Relaxed structures from a DFT study of Hf on Zn's site in ZnInGaO4 (R3m)

They can include metastable forms and reference structures, such as a clean host or a free molecule. Learned potentials proposed many of the starting structures, and made any amorphous part.

A periodic cell (Ga9HfIn9O36Zn8, charge +2), relaxed in r2SCAN:
63
Lattice="-4.966 -8.6013 0 4.966 -8.6013 0 -1.6553 -4.7785 8.5883" pbc="T T T"
Zn -0.013 -11.462 0.003
Hf -4.957 -8.609 0.047
O -0.005 -15.297 0.513
O -3.303 -9.562 0.514
O 3.31 -9.55 0.51
O 1.656 -6.693 0.542
O -1.652 -12.416 0.566
O 1.638 -12.416 0.564
O -0.003 -9.565 0.566
O -1.659 -6.693 0.555
O 0.002 -3.821 0.554
O 0.007 -17.208 2.343
O -1.639 -14.338 2.46
O 1.637 -14.342 2.487
Ga -1.651 -12.42 2.539
Ga 1.647 -12.418 2.53
O -3.309 -11.451 2.489
O 0.001 -11.468 2.526
O 3.308 -11.447 2.482
Ga 0 -9.561 2.539
O -1.669 -8.61 2.488
O 1.667 -8.614 2.464
Ga -1.655 -6.692 2.522
Ga 1.662 -6.694 2.512
O 0.003 -5.735 2.515
Ga 0.003 -3.821 2.522
Ga -0.008 -15.262 2.592
Ga -3.279 -9.575 2.616
Ga 3.281 -9.564 2.596
O -1.623 -18.12 4.489
O -3.283 -15.307 4.451
O -0.017 -15.34 4.486
O -4.983 -12.417 4.472
O -1.669 -12.437 4.48
O 1.679 -12.437 4.478
O -3.347 -9.535 4.512
O 0.003 -9.539 4.481
O -1.669 -6.679 4.472
In 1.632 -14.35 5.495
In -0.006 -11.464 5.53
In 3.311 -11.441 5.499
In 0.027 -5.748 5.456
In -0.005 -17.199 5.645
In -1.669 -14.338 5.559
In -3.317 -11.474 5.561
In -1.655 -8.592 5.564
In 1.65 -8.588 5.561
O -1.671 -16.236 6.633
O -3.344 -13.388 6.604
O 0.012 -13.385 6.593
O -4.987 -10.536 6.632
O -1.662 -10.509 6.605
O 1.665 -10.52 6.598
O -3.302 -7.613 6.632
O -0.01 -7.61 6.604
O -1.653 -4.78 6.663
Zn -3.237 -13.36 8.557
Zn -0.074 -13.361 8.551
Zn -4.915 -10.464 8.584
Zn -1.656 -10.515 8.571
Zn 1.594 -10.455 8.556
Zn -3.327 -7.717 8.585
Zn 0.019 -7.715 8.557

A periodic cell (Ga25HfIn25O100Zn24, charge +2), relaxed in r2SCAN:
175
Lattice="-8.2766 -4.7785 8.5883 0 9.557 8.5883 -8.2766 4.7785 -8.5883" pbc="T T T"
Hf -8.275 4.779 -8.547
O -8.276 4.779 -6.247
Ga -9.966 3.804 -5.984
Ga -6.588 3.805 -5.982
Ga -8.276 6.731 -5.986
O -9.899 3.843 -4.088
O -6.655 3.844 -4.086
O -8.276 6.654 -4.09
In -3.318 1.917 -3.05
In -13.235 1.917 -3.048
In -9.93 1.907 -3.012
In -6.626 1.907 -3.011
In -11.591 4.786 -3.013
In -4.963 4.786 -3.011
In -9.939 7.647 -3.013
In -6.615 7.648 -3.013
In -8.277 10.505 -3.048
In -8.277 4.78 -2.937
O -11.588 2.869 -1.973
O -8.278 2.856 -1.951
O -4.966 2.869 -1.974
O -9.943 5.742 -1.951
O -6.611 5.743 -1.951
O -8.278 8.602 -1.974
Zn -11.577 2.874 -0.001
Zn -8.277 2.863 0.023
Zn -4.977 2.874 -0.001
Zn -9.937 5.739 0.022
Zn -6.616 5.739 0.023
Zn -8.277 8.591 -0.002
O -13.257 1.904 0.546
O -3.296 1.904 0.547
O -8.276 10.532 0.546
O -9.938 1.905 0.559
O -6.615 1.905 0.558
O -11.597 4.778 0.558
O -8.277 4.78 0.556
O -4.956 4.778 0.558
O -9.936 7.657 0.558
O -6.618 7.657 0.559
Ga -11.579 -0.961 2.529
Ga -8.276 -0.951 2.52
Ga -4.973 -0.962 2.53
O -13.256 -0.012 2.475
O -9.935 -0.001 2.509
O -6.617 -0.002 2.508
O -3.298 -0.012 2.477
Ga -13.245 1.91 2.527
Ga -9.934 1.911 2.528
Ga -6.619 1.911 2.528
Ga -3.308 1.911 2.528
O -14.914 2.864 2.473
O -11.597 2.862 2.499
O -8.276 2.865 2.502
O -4.955 2.862 2.499
O -1.638 2.864 2.476
Ga -14.899 4.79 2.529
Ga -11.589 4.778 2.527
Ga -8.276 4.779 2.528
Ga -4.963 4.778 2.528
Ga -1.653 4.79 2.53
O -13.245 5.733 2.507
O -9.934 5.736 2.502
O -6.618 5.737 2.502
O -3.306 5.733 2.508
Ga -13.238 7.644 2.519
Ga -9.931 7.649 2.527
Ga -6.621 7.649 2.528
Ga -3.314 7.645 2.52
O -11.586 8.606 2.507
O -8.276 8.615 2.499
O -4.965 8.606 2.509
Ga -11.596 10.51 2.529
Ga -8.276 10.517 2.527
Ga -4.956 10.51 2.53
O -9.936 11.487 2.472
O -6.616 11.488 2.475
O -11.602 -0.947 4.478
O -8.277 -0.922 4.469
O -4.954 -0.947 4.478
O -13.261 1.903 4.47
O -9.938 1.919 4.474
O -6.617 1.918 4.474
O -3.294 1.903 4.472
O -14.899 4.765 4.476
O -11.586 4.773 4.473
O -8.278 4.78 4.474
O -4.968 4.773 4.473
O -1.656 4.766 4.478
O -13.214 7.631 4.468
O -9.926 7.649 4.473
O -6.63 7.649 4.474
O -3.339 7.631 4.469
O -11.575 10.523 4.476
O -8.278 10.535 4.47
O -4.98 10.523 4.478
In -8.279 -2.824 5.479
In -9.936 0.017 5.542
In -6.619 0.017 5.544
In -11.587 2.87 5.546
In -8.276 2.872 5.544
In -4.969 2.87 5.546
In -13.233 5.724 5.542
In -9.931 5.735 5.544
In -6.624 5.733 5.544
In -3.323 5.725 5.544
In -14.862 8.582 5.475
In -11.572 8.6 5.542
In -8.279 8.602 5.546
In -4.981 8.598 5.542
In -1.693 8.584 5.479
O -9.923 -1.918 6.597
O -6.632 -1.919 6.597
O -11.585 0.961 6.615
O -8.278 0.958 6.609
O -4.969 0.961 6.615
O -13.239 3.826 6.615
O -9.932 3.825 6.608
O -6.623 3.825 6.608
O -3.316 3.825 6.615
O -14.901 6.706 6.595
O -11.589 6.692 6.607
O -8.277 6.691 6.607
O -4.968 6.692 6.609
O -1.653 6.706 6.597
O -13.257 9.554 6.594
O -9.932 9.555 6.615
O -6.624 9.554 6.615
O -3.299 9.555 6.596
Zn -10.001 -1.831 8.546
Zn -6.555 -1.832 8.548
Zn -14.862 6.596 8.545
Zn -1.69 6.594 8.548
Zn -13.142 9.576 8.544
Zn -3.412 9.577 8.546
Zn -11.592 0.973 8.584
Zn -8.277 0.987 8.571
Zn -4.961 0.972 8.583
Zn -13.233 3.813 8.583
Zn -9.929 3.826 8.57
Zn -6.625 3.826 8.57
Zn -3.321 3.813 8.583
Zn -11.562 6.677 8.57
Zn -8.277 6.686 8.57
Zn -4.992 6.677 8.571
Zn -9.917 9.555 8.583
Zn -6.637 9.555 8.583
O -8.277 -2.86 9.089
O -9.924 0.023 9.148
O -6.63 0.023 9.146
O -11.578 2.875 9.149
O -4.977 2.875 9.149
O -13.221 5.732 9.147
O -3.334 5.732 9.147
O -14.891 8.599 9.085
O -11.574 8.586 9.147
O -8.277 8.591 9.149
O -4.98 8.585 9.148
O -1.662 8.601 9.087
O -8.277 2.882 9.154
O -9.922 5.729 9.152
O -6.633 5.728 9.154
O -8.276 0.966 11.113
Ga -8.276 2.874 11.111
O -9.934 3.822 11.126
O -6.618 3.822 11.129
Ga -9.927 5.732 11.111
Ga -6.626 5.732 11.111
O -11.58 6.687 11.113
O -8.276 6.693 11.125
O -4.973 6.686 11.113
O -8.279 2.882 13.079
O -9.921 5.73 13.077
O -6.634 5.731 13.078
O -8.278 4.781 15.241

A periodic cell (Ga9HfIn9O36Zn8, charge +2), relaxed in HSE06:
63
Lattice="-4.966 -8.6013 0 4.966 -8.6013 0 -1.6553 -4.7785 8.5883" pbc="T T T"
Hf -4.959 -8.606 0.042
O -0.005 -15.288 0.512
O -3.3 -9.564 0.518
O 3.303 -9.554 0.509
O 1.655 -6.692 0.548
O -1.653 -12.417 0.569
O 1.641 -12.417 0.568
O -0.006 -9.563 0.569
O -1.659 -6.694 0.562
O 0.002 -3.819 0.561
O 0.005 -17.206 2.35
O -1.638 -14.34 2.472
O 1.636 -14.343 2.492
Ga -1.651 -12.421 2.54
Ga 1.647 -12.419 2.532
O -3.31 -11.451 2.5
O 0.001 -11.469 2.531
O 3.308 -11.447 2.488
Ga 0 -9.562 2.54
O -1.671 -8.611 2.5
O 1.669 -8.615 2.475
Ga -1.656 -6.692 2.527
Ga 1.662 -6.694 2.514
O 0.004 -5.736 2.523
Ga 0.001 -3.821 2.527
Ga -0.007 -15.258 2.6
Ga -3.279 -9.575 2.627
Ga 3.279 -9.568 2.602
O -1.625 -18.124 4.49
O -3.283 -15.307 4.455
O -0.016 -15.336 4.488
O -4.983 -12.419 4.479
O -1.667 -12.435 4.48
O 1.679 -12.437 4.481
O -3.344 -9.538 4.515
O 0.003 -9.542 4.481
O -1.668 -6.678 4.479
In 1.628 -14.35 5.497
In -0.006 -11.464 5.529
In 3.31 -11.438 5.499
In 0.029 -5.751 5.457
In -0.005 -17.199 5.637
In -1.666 -14.335 5.557
In -3.314 -11.473 5.561
In -1.653 -8.596 5.562
In 1.65 -8.592 5.558
O -1.671 -16.237 6.616
O -3.34 -13.387 6.593
O 0.009 -13.382 6.585
O -4.983 -10.533 6.616
O -1.66 -10.509 6.597
O 1.663 -10.519 6.587
O -3.301 -7.618 6.616
O -0.007 -7.615 6.593
O -1.654 -4.778 6.645
Zn -0.08 -13.358 8.549
Zn -1.667 -16.241 8.584
Zn -3.24 -13.36 8.553
Zn -4.912 -10.462 8.575
Zn -1.658 -10.513 8.57
Zn 1.593 -10.454 8.551
Zn -3.328 -7.719 8.575
Zn 0.018 -7.716 8.554

A periodic cell (Ga9HfIn9O36Zn8, charge +1, net moment 1 μB), relaxed in HSE06:
63
Lattice="-4.966 -8.6013 0 4.966 -8.6013 0 -1.6553 -4.7785 8.5883" pbc="T T T"
Hf -4.961 -8.606 0.045
O -0.003 -15.292 0.506
O -3.305 -9.561 0.511
O 3.307 -9.554 0.505
O 1.654 -6.691 0.545
O -1.652 -12.416 0.565
O 1.64 -12.417 0.565
O -0.006 -9.565 0.565
O -1.656 -6.693 0.559
O 0.003 -3.823 0.559
O 0.004 -17.205 2.348
O -1.639 -14.338 2.463
O 1.635 -14.341 2.487
Ga -1.652 -12.42 2.537
Ga 1.646 -12.418 2.531
O -0.001 -11.467 2.527
O -3.31 -11.449 2.493
O 3.306 -11.447 2.483
Ga -0.002 -9.561 2.538
O -1.671 -8.611 2.493
O 1.666 -8.614 2.466
Ga -1.656 -6.692 2.526
Ga 1.662 -6.694 2.513
O 0.003 -5.735 2.525
Ga 0.002 -3.821 2.526
Ga -0.008 -15.259 2.598
Ga -3.281 -9.574 2.622
Ga 3.278 -9.566 2.599
O -1.624 -18.123 4.489
O -3.281 -15.308 4.453
O -0.017 -15.337 4.488
O -4.983 -12.416 4.476
O -1.668 -12.436 4.478
O 1.68 -12.437 4.48
O -3.346 -9.537 4.513
O 0.004 -9.54 4.48
O -1.669 -6.679 4.476
In 1.63 -14.351 5.503
In -0.005 -11.465 5.535
In 3.311 -11.439 5.506
In 0.029 -5.75 5.46
In -0.004 -17.199 5.649
In -1.668 -14.336 5.566
In -3.315 -11.475 5.566
In -1.653 -8.593 5.567
In 1.651 -8.59 5.566
O -1.669 -16.238 6.621
O -3.342 -13.388 6.596
O 0.012 -13.384 6.588
O -4.984 -10.535 6.621
O -1.66 -10.509 6.595
O 1.665 -10.52 6.59
O -3.3 -7.617 6.622
O -0.007 -7.613 6.596
O -1.65 -4.782 6.656
Zn -1.667 -16.241 8.586
Zn -3.241 -13.36 8.554
Zn -0.079 -13.358 8.552
Zn -4.91 -10.464 8.578
Zn -1.656 -10.514 8.567
Zn 1.594 -10.456 8.554
Zn -3.326 -7.72 8.579
Zn 0.017 -7.717 8.554

A periodic cell (Ga9HfIn9O36Zn8, charge +2), relaxed in DD-RSH-CAM:
63
Lattice="-4.966 -8.6013 0 4.966 -8.6013 0 -1.6553 -4.7785 8.5883" pbc="T T T"
Hf -4.96 -8.605 0.048
O -0.003 -15.294 0.52
O -3.307 -9.56 0.525
O 3.309 -9.552 0.517
O -1.653 -12.417 0.577
O 1.644 -12.419 0.578
O -0.006 -9.563 0.577
O -1.659 -6.695 0.571
O 1.656 -6.692 0.557
O 0.002 -3.818 0.571
O 0.004 -17.205 2.352
O -1.636 -14.34 2.474
O 1.635 -14.343 2.492
Ga -1.651 -12.421 2.541
Ga 1.648 -12.419 2.535
O 0.002 -11.469 2.529
O -3.31 -11.45 2.501
O 3.307 -11.446 2.489
Ga 0 -9.562 2.541
O -1.672 -8.611 2.501
O 1.669 -8.615 2.477
Ga -1.656 -6.691 2.531
Ga 1.662 -6.694 2.517
O 0.004 -5.736 2.522
Ga 0.001 -3.821 2.531
Ga -0.006 -15.256 2.603
Ga -3.279 -9.576 2.629
Ga 3.278 -9.569 2.605
O -1.627 -18.127 4.487
O -3.285 -15.306 4.454
O -0.014 -15.332 4.486
O -4.986 -12.421 4.48
O -1.666 -12.434 4.477
O 1.681 -12.438 4.482
O -3.343 -9.539 4.511
O 0.003 -9.543 4.478
O -1.668 -6.675 4.48
In 1.627 -14.351 5.495
In -1.666 -14.335 5.55
In -0.006 -11.464 5.524
In 3.31 -11.436 5.497
In 1.65 -8.592 5.55
In 0.031 -5.752 5.456
In -0.005 -17.199 5.624
In -3.313 -11.473 5.555
In -1.653 -8.596 5.556
O -1.669 -16.238 6.603
O -3.336 -13.385 6.583
O 0.007 -13.382 6.575
O -4.981 -10.529 6.605
O -1.661 -10.509 6.587
O 1.661 -10.516 6.577
O -3.304 -7.623 6.605
O -0.007 -7.619 6.583
O -1.656 -4.777 6.65
Zn -1.665 -16.242 8.586
Zn -3.241 -13.361 8.557
Zn -0.079 -13.359 8.553
Zn -4.912 -10.462 8.577
Zn -1.657 -10.512 8.574
Zn 1.595 -10.455 8.555
Zn -3.328 -7.718 8.578
Zn 0.019 -7.715 8.557

A periodic cell (Ga9HfIn9O36Zn8, charge +1, net moment 1 μB), relaxed in DD-RSH-CAM:
63
Lattice="-4.966 -8.6013 0 4.966 -8.6013 0 -1.6553 -4.7785 8.5883" pbc="T T T"
Hf -4.962 -8.604 0.047
O -0.002 -15.292 0.514
O -3.306 -9.56 0.518
O 3.308 -9.555 0.513
O -1.653 -12.415 0.575
O 1.643 -12.418 0.576
O -0.006 -9.564 0.575
O -1.657 -6.694 0.571
O 1.655 -6.691 0.558
O 0.002 -3.821 0.571
O 0.002 -17.204 2.35
O -1.637 -14.339 2.469
O 1.633 -14.342 2.488
Ga -1.651 -12.419 2.541
Ga 1.647 -12.419 2.536
O 0.001 -11.468 2.525
O -3.311 -11.448 2.496
O 3.305 -11.445 2.485
Ga -0.002 -9.562 2.541
O -1.673 -8.611 2.496
O 1.667 -8.615 2.47
Ga -1.657 -6.69 2.532
Ga 1.662 -6.693 2.518
O 0.002 -5.735 2.524
Ga 0 -3.821 2.532
Ga -0.008 -15.256 2.605
Ga -3.28 -9.574 2.628
Ga 3.276 -9.568 2.606
O -1.627 -18.126 4.486
O -3.283 -15.307 4.455
O -0.015 -15.333 4.486
O -4.987 -12.42 4.481
O -1.667 -12.434 4.477
O 1.682 -12.439 4.483
O -3.344 -9.538 4.509
O 0.003 -9.542 4.477
O -1.669 -6.675 4.481
In 1.623 -14.353 5.501
In -0.006 -11.464 5.528
In 3.309 -11.433 5.502
In 0.033 -5.753 5.459
In -0.004 -17.201 5.628
In -1.663 -14.335 5.555
In -3.312 -11.471 5.559
In -1.652 -8.599 5.56
In 1.651 -8.595 5.555
O -1.668 -16.239 6.605
O -3.334 -13.387 6.583
O 0.008 -13.382 6.578
O -4.979 -10.529 6.607
O -1.659 -10.51 6.589
O 1.662 -10.518 6.58
O -3.303 -7.625 6.607
O -0.005 -7.621 6.584
O -1.653 -4.78 6.651
Zn -1.665 -16.242 8.585
Zn -3.24 -13.359 8.555
Zn -0.08 -13.357 8.554
Zn -4.91 -10.462 8.577
Zn -1.657 -10.513 8.572
Zn 1.594 -10.455 8.556
Zn -3.327 -7.72 8.578
Zn 0.017 -7.717 8.556
